Relaxed structures from a DFT study of β-Ga2O3 (C2/m) with Cl on 2.78% of the O sites (1.6×10²¹ cm⁻³); periodic array of neutral dopants, site beside 3 Ga (1 of them tetrahedral), at the undoped r2SCAN lattice

They can include metastable forms, forms that only their symmetry keeps from distorting, and reference structures, such as a clean host or a free molecule. Many lattices were held, and may come from another functional.

A doped cell (1 Cl, 24 Ga and 35 O atoms), relaxed in r2SCAN on the undoped crystal's lattice:
60
Lattice="4.7396 4.5596 5.6432 -4.7396 4.5596 -5.6432 -7.5168 4.5596 5.6385" pbc="T T T"
Ga -4.023 4.557 -3.99
O -3.563 4.586 -2.214
Ga -6.905 7.599 -1.549
O -5.858 6.08 -1.385
Ga -3.945 6.079 -1.021
O -2.037 3.04 -0.362
O -2.062 6.115 -0.371
O -8.197 7.599 -0.279
O -4.093 4.544 0.338
O -10.214 9.115 0.335
O -4.111 7.599 0.368
Ga -2.263 4.633 0.991
Ga -8.344 6.077 1.094
Ga -2.216 7.599 1.064
Ga -8.344 9.122 1.094
O -0.398 1.413 1.334
O -0.398 4.667 1.334
O -6.42 6.083 1.378
O -0.302 7.599 1.38
O -6.42 9.115 1.378
Ga -5.407 4.581 1.654
Ga 0.716 6.082 1.653
Ga -5.418 7.599 1.681
Ga -0.146 3.04 2.114
O -2.258 3.04 2.221
O -2.654 6.095 2.209
O -8.71 7.599 2.24
O -2.654 9.103 2.209
O -8.628 10.65 2.214
O -4.855 4.496 3.405
O 1.177 6.053 3.429
O -4.855 10.703 3.405
O 1.05 3.04 3.472
O -4.956 7.599 3.464
Ga -2.107 6.091 3.965
Ga -8.181 7.599 4.005
Ga -2.107 9.107 3.965
Ga -8.219 10.643 3.996
O -7.185 6.056 4.227
O -1.086 7.599 4.244
O -7.185 9.143 4.227
O -1.118 4.56 4.258
O -7.205 12.159 4.26
Ga -5.267 5.988 4.494
Ga 0.833 7.599 4.539
Ga -5.267 9.211 4.494
Ga 0.794 4.561 4.622
Ga -5.327 12.159 4.629
O 2.678 4.524 5.272
O -3.434 6.104 5.296
O -3.434 9.095 5.296
O 0.647 6.095 5.982
O -5.474 10.644 5.978
Cl -5.739 7.599 6.235
Ga 2.476 6.006 6.635
Ga -3.447 7.599 6.733
O -1.606 7.599 7.004
Ga -0.667 6.058 7.297
O -3.888 9.108 7.857
Ga -3.48 9.116 9.639

A doped cell (1 Cl, 24 Ga and 35 O atoms), relaxed in r2SCAN on the undoped crystal's lattice:
60
Lattice="4.7396 4.5596 5.6432 -4.7396 4.5596 -5.6432 -7.5168 4.5596 5.6385" pbc="T T T"
Ga -3.983 4.559 -3.97
O -3.416 4.593 -2.19
Ga -6.734 7.599 -1.689
O -5.811 6.05 -1.387
Ga -9.799 7.599 -1.082
Ga -3.962 6.081 -0.979
O -8.045 7.599 -0.357
O -2.007 3.04 -0.325
O -2.098 6.067 -0.272
O -10.202 9.084 0.299
O -4.101 4.535 0.357
O -4.126 7.599 0.379
Ga -8.318 6.078 1.001
Ga -8.318 9.121 1.001
Ga -2.2 1.522 1.087
Ga -2.2 4.558 1.087
Ga -2.205 7.599 1.105
O -0.277 1.507 1.41
O -0.277 4.572 1.41
O -6.436 6.061 1.374
O -6.436 9.138 1.374
O -0.278 7.599 1.463
Ga 0.72 3.04 1.692
Ga -5.439 4.543 1.651
Ga 0.757 6.08 1.673
Ga -5.462 7.599 1.674
O -8.819 10.63 2.085
O -2.565 3.04 2.222
O -2.59 6.08 2.226
O -8.688 7.599 2.172
O -2.59 9.119 2.226
O -4.913 4.56 3.412
O -5.013 7.599 3.442
O -4.913 10.639 3.412
O 1.205 3.04 3.48
O 1.324 6.046 3.454
Ga -8.638 10.351 3.849
Ga -2.086 6.101 3.981
Ga -8.21 7.599 3.963
Ga -2.086 9.097 3.981
O -7.284 6.047 4.22
O -1.04 7.599 4.249
O -7.284 9.151 4.22
Cl -7.357 12.159 4.248
O -1.072 4.589 4.256
Ga -5.356 6.064 4.577
Ga 0.865 7.599 4.606
Ga -5.356 9.135 4.577
Ga 0.778 4.558 4.665
O -3.434 6.087 5.258
O -3.434 9.112 5.258
O 2.641 4.572 5.371
O -5.533 7.599 5.947
O -5.463 10.674 5.942
O 0.639 6.104 6
Ga -3.626 7.599 6.607
O -1.733 7.599 7.017
Ga -0.7 6.096 7.294
O -4.079 9.129 7.728
Ga -3.898 9.407 9.492

A doped cell (1 Cl, 24 Ga and 35 O atoms), relaxed in r2SCAN on the undoped crystal's lattice:
60
Lattice="4.7396 4.5596 5.6432 -4.7396 4.5596 -5.6432 -7.5168 4.5596 5.6385" pbc="T T T"
Ga -4.007 4.555 -3.954
O -3.549 4.557 -2.172
Ga -6.834 7.6 -1.655
O -5.815 6.078 -1.408
Ga -3.981 5.958 -0.903
O -8.165 7.599 -0.356
O -2.024 3.04 -0.328
O -2.055 6.068 -0.337
O -4.104 7.6 0.289
O -4.119 4.52 0.397
O -10.222 9.139 0.351
Ga -8.328 6.078 1.023
Ga -2.18 7.601 1.045
Ga -8.328 9.12 1.022
Ga -2.246 1.511 1.084
Ga 0.481 3.041 1.113
Ga -2.247 4.571 1.084
O -0.35 1.464 1.366
O -0.35 4.618 1.364
O -6.416 6.089 1.35
O -0.285 7.601 1.411
O -6.416 9.106 1.351
Ga -5.411 7.598 1.641
Ga -5.472 4.554 1.695
Ga 0.732 6.087 1.689
O -2.566 3.041 2.218
O -2.609 6.098 2.205
O -8.735 7.599 2.167
O -2.609 9.102 2.205
O -8.618 10.618 2.201
Cl 1.473 3.04 3.18
O -4.954 4.54 3.443
O -4.903 7.598 3.39
O -4.954 10.656 3.443
O 1.19 6.084 3.471
Ga -8.269 7.597 3.921
Ga -2.092 6.089 3.967
Ga -2.092 9.111 3.968
Ga -8.206 10.612 4
O -1.075 4.563 4.235
O -7.213 6.116 4.289
O -1.081 7.6 4.26
O -7.213 9.079 4.29
O -7.237 12.156 4.292
Ga -5.27 6.077 4.542
Ga -5.27 9.118 4.541
Ga 0.819 7.601 4.6
Ga -5.33 12.157 4.626
Ga 0.759 4.684 4.741
O 2.685 4.571 5.306
O -3.411 6.073 5.28
O -3.412 9.125 5.28
O -5.438 7.598 5.887
O 0.62 6.118 6.041
O -5.483 10.618 5.994
Ga -3.583 7.599 6.691
O -1.695 7.598 7.003
Ga -0.734 6.082 7.339
O -3.878 9.139 7.844
Ga -3.466 9.14 9.644
